Relaxed structures: Ti6ZnGa

Biaxial strain was applied to Ti6ZnGa in the (001) plane. Positive strain is tensile. The atoms and the rest of the lattice relaxed, so that the only stress is the imposed one.

Ti6ZnGa (Pm-3), relaxed in PBEsol (GPAW):
{"group": "Pm-3", "cell": {"a": 4.997}, "sites": [["Ga", "1b", 0.5, 0.5, 0.5], ["Ti", "6f", 0, 0.5, 0.2487], ["Zn", "1a", 0, 0, 0]]}

Ti6ZnGa (Pm-3), relaxed in SOGGA (VASP):
{"group": "Pm-3", "cell": {"a": 4.982}, "sites": [["Ga", "1b", 0.5, 0.5, 0.5], ["Ti", "6f", 0, 0.5, 0.2489], ["Zn", "1a", 0, 0, 0]]}

Ti6ZnGa (Pm-3), +1.5% biaxial strain in the (001) plane, relaxed in r2SCAN (VASP):
{"group": "Pmmm", "cell": {"a": 5.007, "b": 5.122, "c": 5.122}, "sites": [["Ga", "1h", 0.5, 0.5, 0.5], ["Ti", "2j", 0.2489, 0, 0.5], ["Ti", "2o", 0.5, 0.2493, 0], ["Ti", "2r", 0, 0.5, 0.2486], ["Zn", "1a", 0, 0, 0]]}

Ti6ZnGa (Pm-3), +1.5% biaxial strain in the (001) plane, relaxed in PBEsol (GPAW):
{"group": "Pmmm", "cell": {"a": 4.957, "b": 5.072, "c": 5.072}, "sites": [["Ga", "1h", 0.5, 0.5, 0.5], ["Ti", "2j", 0.2488, 0, 0.5], ["Ti", "2o", 0.5, 0.2494, 0], ["Ti", "2r", 0, 0.5, 0.2483], ["Zn", "1a", 0, 0, 0]]}

Ti6ZnGa (Pm-3), +1.5% biaxial strain in the (001) plane, relaxed in SOGGA (VASP):
{"group": "Pmmm", "cell": {"a": 4.945, "b": 5.057, "c": 5.057}, "sites": [["Ga", "1h", 0.5, 0.5, 0.5], ["Ti", "2j", 0.249, 0, 0.5], ["Ti", "2o", 0.5, 0.2495, 0], ["Ti", "2r", 0, 0.5, 0.2485], ["Zn", "1a", 0, 0, 0]]}

Ti6ZnGa (Pm-3), +3% biaxial strain in the (001) plane, relaxed in r2SCAN (VASP):
{"group": "Pmmm", "cell": {"a": 4.969, "b": 5.197, "c": 5.197}, "sites": [["Ga", "1h", 0.5, 0.5, 0.5], ["Ti", "2j", 0.2489, 0, 0.5], ["Ti", "2o", 0.5, 0.25, 0], ["Ti", "2r", 0, 0.5, 0.2482], ["Zn", "1a", 0, 0, 0]]}

Ti6ZnGa (Pm-3), +3% biaxial strain in the (001) plane, relaxed in PBEsol (GPAW):
{"group": "Pmmm", "cell": {"a": 4.92, "b": 5.147, "c": 5.147}, "sites": [["Ga", "1h", 0.5, 0.5, 0.5], ["Ti", "2j", 0.2489, 0, 0.5], ["Ti", "2o", 0.5, 0.2501, 0], ["Ti", "2r", 0, 0.5, 0.2478], ["Zn", "1a", 0, 0, 0]]}

Ti6ZnGa (Pm-3), +3% biaxial strain in the (001) plane, relaxed in SOGGA (VASP):
{"group": "Pmmm", "cell": {"a": 4.909, "b": 5.132, "c": 5.132}, "sites": [["Ga", "1h", 0.5, 0.5, 0.5], ["Ti", "2j", 0.249, 0, 0.5], ["Ti", "2o", 0.5, 0.2503, 0], ["Ti", "2r", 0, 0.5, 0.248], ["Zn", "1a", 0, 0, 0]]}

Ti6ZnGa (Pm-3), +4.5% biaxial strain in the (001) plane, relaxed in r2SCAN (VASP):
{"group": "Pmmm", "cell": {"a": 4.931, "b": 5.273, "c": 5.273}, "sites": [["Ga", "1h", 0.5, 0.5, 0.5], ["Ti", "2j", 0.249, 0, 0.5], ["Ti", "2o", 0.5, 0.2509, 0], ["Ti", "2r", 0, 0.5, 0.2477], ["Zn", "1a", 0, 0, 0]]}

Ti6ZnGa (Pm-3), +4.5% biaxial strain in the (001) plane, relaxed in PBEsol (GPAW):
{"group": "Pmmm", "cell": {"a": 4.883, "b": 5.222, "c": 5.222}, "sites": [["Ga", "1h", 0.5, 0.5, 0.5], ["Ti", "2j", 0.249, 0, 0.5], ["Ti", "2o", 0.5, 0.2512, 0], ["Ti", "2r", 0, 0.5, 0.2471], ["Zn", "1a", 0, 0, 0]]}

Ti6ZnGa (Pm-3), +4.5% biaxial strain in the (001) plane, relaxed in SOGGA (VASP):
{"group": "Pmmm", "cell": {"a": 4.874, "b": 5.207, "c": 5.207}, "sites": [["Ga", "1h", 0.5, 0.5, 0.5], ["Ti", "2j", 0.2491, 0, 0.5], ["Ti", "2o", 0.5, 0.2513, 0], ["Ti", "2r", 0, 0.5, 0.2474], ["Zn", "1a", 0, 0, 0]]}

Ti6ZnGa (Pm-3), +4.5% biaxial strain in the (001) plane, other dimensions held, relaxed in r2SCAN (VASP):
{"group": "Pmmm", "cell": {"a": 5.046, "b": 5.273, "c": 5.273}, "sites": [["Ga", "1h", 0.5, 0.5, 0.5], ["Ti", "2j", 0.2491, 0, 0.5], ["Ti", "2o", 0.5, 0.2502, 0], ["Ti", "2r", 0, 0.5, 0.2484], ["Zn", "1a", 0, 0, 0]]}

Ti6ZnGa (Pm-3), +4.5% biaxial strain in the (001) plane, other dimensions held, relaxed in PBEsol (GPAW):
{"group": "Pmmm", "cell": {"a": 4.997, "b": 5.222, "c": 5.222}, "sites": [["Ga", "1h", 0.5, 0.5, 0.5], ["Ti", "2j", 0.249, 0, 0.5], ["Ti", "2o", 0.5, 0.2503, 0], ["Ti", "2r", 0, 0.5, 0.248], ["Zn", "1a", 0, 0, 0]]}

Ti6ZnGa (Pm-3), +4.5% biaxial strain in the (001) plane, other dimensions held, relaxed in SOGGA (VASP):
{"group": "Pmmm", "cell": {"a": 4.982, "b": 5.207, "c": 5.207}, "sites": [["Ga", "1h", 0.5, 0.5, 0.5], ["Ti", "2j", 0.2491, 0, 0.5], ["Ti", "2o", 0.5, 0.2505, 0], ["Ti", "2r", 0, 0.5, 0.2482], ["Zn", "1a", 0, 0, 0]]}
